Relaxed structures: NaLiGa8

In NaLiGa8, every Li atom was replaced by Mg, Zn, Pd or Ag. Each began in the structure of NaLiGa8, and the atoms and the lattice relaxed within its symmetry.

NaLiGa8 (C2/m), relaxed in PBEsol (GPAW) (doubtful):
{"group": "C2/m", "cell": {"a": 11.953, "b": 4.223, "c": 8.147, "beta": 109.83}, "sites": [["Ga", "4i", 0.1025, 0.5, 0.8163], ["Ga", "4i", 0.116, 0.5, 0.2964], ["Ga", "4i", 0.2362, 0, 0.8736], ["Ga", "4i", 0.2455, 0.5, 0.6287], ["Li", "2a", 0, 0, 0], ["Na", "2c", 0, 0, 0.5]]}
